Computed properties of RbTlF2 (Amm2)

This crystal was modelled from TlF (Pbcm) by relaxing it anew from a structure of space group Cmcm, then making a 1 + 1 superlattice of Tl and Rb (010) planes.

Method
We optimised the atoms and lattice with plane-wave r2SCAN+rVV10 in VASP, keeping the symmetry. We then ran the hybrid HSE06 (VASP) and OFR2 (VASP) on the result. For comparison we relaxed it with rev-vdW-DF2 (Quantum ESPRESSO).

Computing times, on virtual CPUs of a shared Intel Xeon server
Method | k-points | One run
r2SCAN+rVV10 (VASP) | 8×7×8 | not given
rev-vdW-DF2 (Quantum ESPRESSO) | 8×7×8 | 2.2 min on 6 CPUs
OFR2 (VASP) | 8×7×8 | not given
r2SCAN (GPAW) | 8×7×8 | not given
PBE0 (VASP) | 4×4×4 | not given
HSE06 (VASP) | 4×4×4 | not given
HSE06+BSE (VASP) | 7×6×7 | not given
One run is the wall time to compute the 4-atom cell from scratch, at fixed geometry with those k-points, plus any analysis of its bands, orbitals and charges, which differs between methods. The time of a method with +BSE in its name includes its semilocal bands and screening, but not the run whose gap it borrows.

Spin-orbit coupling is left out of the properties listed below, though the crystal holds Tl. OFR2 is an orbital-free form of r2SCAN, made for metals, which takes the density's Laplacian in place of the kinetic energy density. OFR2 typically makes a semiconductor's gap 1.0 eV too narrow.

Structure
The crystal is orthorhombic (Amm2). Its primitive cell in POSCAR format:
RbTlF2
1.0
0 -3.6982 0
-3.989 0 0
0 -1.8491 -5.9245
F Rb Tl
2 1 1
Direct
0.3502 0.25 0.2997
0.6637 0.75 0.6727
0.1201 0.25 0.7597
0.866 0.75 0.2679

Rb has 5 F at 2.73 to 2.77 Å; Tl has 5 F at 2.40 to 2.73 Å.

Properties
Band gap (eV): r2SCAN+rVV10 gives 3.30, HSE06 gives 3.98, rev-vdW-DF2 gives 3.07, OFR2 gives 2.99
Formation energy (eV/atom): r2SCAN+rVV10 gives −2.372, rev-vdW-DF2 gives −2.241
Volume per atom (Å³): r2SCAN+rVV10 gives 21.85, rev-vdW-DF2 gives 22.79
Harmonic-mean electron mass (m_e): r2SCAN+rVV10 gives 0.436

In r2SCAN+rVV10 the valence edge is mainly F p and Tl s; the conduction edge is mainly Tl p. Excitons were added by the Bethe-Salpeter equation (HSE06+BSE, in VASP), on r2SCAN bands moved rigidly to the gap of HSE06. In tests, such excitons' binding energies lay 10 to 90% above those of published calculations. The ions are held still. In a polar crystal their screening weakens the real binding, at times severalfold if it is well under 1 eV. The equation's k-mesh and limited bands can put its refractive index 5% off, or 10% near the absorption edge. HSE06's gap is often 1 to 3 eV too narrow in a wide-gap crystal, and about 1 eV in a thin film, which puts the excitons too low by as much, and an index up to 15% too high. In HSE06+BSE, the lowest direct exciton's binding energy is 0.76 eV, the lowest bright exciton's energy is 3.23 eV and the mean refractive index at 589 nm is 2.02. The binding energy counts from the smallest direct gap, and that exciton is bright.